Relaxed structures: Na2GeO3

Biaxial strain was applied to Na2GeO3 in the (001) plane. Positive strain is tensile. The atoms and the rest of the lattice relaxed, so that the only stress is the imposed one.

Na2GeO3 (Cmc21), relaxed in PBE (VASP):
{"group": "Cmc2_1", "cell": {"a": 11.015, "b": 6.339, "c": 5.014}, "sites": [["Ge", "4a", 0, 0.1644, 0.9938], ["Na", "8b", 0.1672, 0.3391, 0.526], ["O", "4a", 0, 0.107, 0.6282], ["O", "8b", 0.1379, 0.2973, 0.054]]}

Na2GeO3 (Cmc21), +0.75% biaxial strain in the (001) plane, relaxed in PBEsol (Quantum ESPRESSO):
{"group": "Cmc2_1", "cell": {"a": 10.975, "b": 6.315, "c": 4.886}, "sites": [["Ge", "4a", 0, 0.1635, 0.9933], ["Na", "8b", 0.1672, 0.3397, 0.5299], ["O", "4a", 0, 0.1048, 0.6253], ["O", "8b", 0.1361, 0.295, 0.0517]]}

Na2GeO3 (Cmc21), +0.75% biaxial strain in the (001) plane, relaxed in PBE (VASP):
{"group": "Cmc2_1", "cell": {"a": 11.097, "b": 6.386, "c": 4.98}, "sites": [["Ge", "4a", 0, 0.1642, 0.9938], ["Na", "8b", 0.1673, 0.3394, 0.5281], ["O", "4a", 0, 0.1063, 0.6261], ["O", "8b", 0.1372, 0.2965, 0.0528]]}

Na2GeO3 (Cmc21), +1.5% biaxial strain in the (001) plane, relaxed in PBEsol (Quantum ESPRESSO):
{"group": "Cmc2_1", "cell": {"a": 11.056, "b": 6.362, "c": 4.858}, "sites": [["Ge", "4a", 0, 0.1632, 0.9936], ["Na", "8b", 0.1673, 0.3399, 0.5313], ["O", "4a", 0, 0.1041, 0.6236], ["O", "8b", 0.1353, 0.2941, 0.051]]}

Na2GeO3 (Cmc21), +1.5% biaxial strain in the (001) plane, relaxed in PBE (VASP):
{"group": "Cmc2_1", "cell": {"a": 11.179, "b": 6.434, "c": 4.949}, "sites": [["Ge", "4a", 0, 0.164, 0.9941], ["Na", "8b", 0.1673, 0.3396, 0.5298], ["O", "4a", 0, 0.1055, 0.6243], ["O", "8b", 0.1365, 0.2957, 0.052]]}

Na2GeO3 (Cmc21), +2.25% biaxial strain in the (001) plane, relaxed in PBEsol (Quantum ESPRESSO):
{"group": "Cmc2_1", "cell": {"a": 11.138, "b": 6.409, "c": 4.831}, "sites": [["Ge", "4a", 0, 0.1629, 0.9939], ["Na", "8b", 0.1672, 0.34, 0.5326], ["O", "4a", 0, 0.1034, 0.622], ["O", "8b", 0.1346, 0.2932, 0.0504]]}

Na2GeO3 (Cmc21), +2.25% biaxial strain in the (001) plane, relaxed in PBE (VASP):
{"group": "Cmc2_1", "cell": {"a": 11.262, "b": 6.481, "c": 4.92}, "sites": [["Ge", "4a", 0, 0.1638, 0.9944], ["Na", "8b", 0.1673, 0.3397, 0.5311], ["O", "4a", 0, 0.1046, 0.6228], ["O", "8b", 0.1357, 0.2949, 0.0512]]}

Na2GeO3 (Cmc21), +2.25% biaxial strain in the (001) plane, other dimensions held, relaxed in PBEsol (Quantum ESPRESSO):
{"group": "Cmc2_1", "cell": {"a": 11.138, "b": 6.409, "c": 4.917}, "sites": [["Ge", "4a", 0, 0.1623, 0.9937], ["Na", "8b", 0.1667, 0.3394, 0.5296], ["O", "4a", 0, 0.102, 0.6281], ["O", "8b", 0.1345, 0.293, 0.0505]]}

Na2GeO3 (Cmc21), +2.25% biaxial strain in the (001) plane, other dimensions held, relaxed in PBE (VASP):
{"group": "Cmc2_1", "cell": {"a": 11.262, "b": 6.481, "c": 5.015}, "sites": [["Ge", "4a", 0, 0.1631, 0.9942], ["Na", "8b", 0.1668, 0.3392, 0.5278], ["O", "4a", 0, 0.1033, 0.6291], ["O", "8b", 0.1356, 0.2945, 0.0515]]}
